Computed properties of Y4HfPt5 (P4/mmm)

Y4HfPt5 was built from Y4HfRh5 (P4/mmm) by replacing Rh by Pt.

How was it computed?
Structure relaxed by r2SCAN in the program VASP. Relaxed separately: PBEsol (VASP) and the machine-learned potential MACE-MPA-0.

Computing times, on virtual CPUs of a shared Intel Xeon server
Method | k-points | One run
r2SCAN (VASP) | 9×9×2 | not given
r2SCAN (GPAW) | 9×9×2 | 3 min on 8 CPUs
PBEsol (VASP) | 9×9×2 | not given
TASK (VASP) | 9×9×2 | not given
MACE-MPA-0 | n/a | under 1 s on 1 CPU
One run is the wall time to compute the 10-atom cell from scratch, at fixed geometry with those k-points, plus any analysis of its bands, orbitals and charges, which differs between methods.

The density of states is a broadened average over interpolated bands, and can be 20% or more from the value at the Fermi level itself.

Where are the atoms?
The crystal is tetragonal (P4/mmm). Its primitive cell in JSON:
{"lattice_angstrom": [[0.0, 3.4338, 0.0], [0.0, 0.0, 3.4338], [17.4507, 0.0, 0.0]], "species": ["Y", "Y", "Y", "Y", "Pt", "Pt", "Pt", "Pt", "Pt", "Hf"], "fractional": [[0.0, 0.0, 0.198], [0.0, 0.0, 0.802], [0.0, 0.0, 0.3991], [0.0, 0.0, 0.6009], [0.5, 0.5, 0.5], [0.5, 0.5, 0.0837], [0.5, 0.5, 0.9163], [0.5, 0.5, 0.2975], [0.5, 0.5, 0.7025], [0.0, 0.0, 0.0]]}

What does the calculation predict?
Property | Method and value
Formation energy (eV/atom) | r2SCAN gives −1.258, PBEsol gives −1.130, MACE-MPA-0 gives −1.155
Volume per atom (Å³) | r2SCAN gives 20.58, PBEsol gives 20.02, MACE-MPA-0 gives 20.82
Bulk modulus (GPa) | MACE-MPA-0 gives 116
Density of states at E_F (states/eV per atom) | r2SCAN gives 0.58, PBEsol gives 0.64

It has no band gap in r2SCAN, and the states at the Fermi level are mainly Pt d, Y d and Pt p.

What is known of its stability?
At 0 K, MACE-MPA-0 finds it unstable, with imaginary vibration in a supercell of 40 atoms (down to 40i cm⁻¹).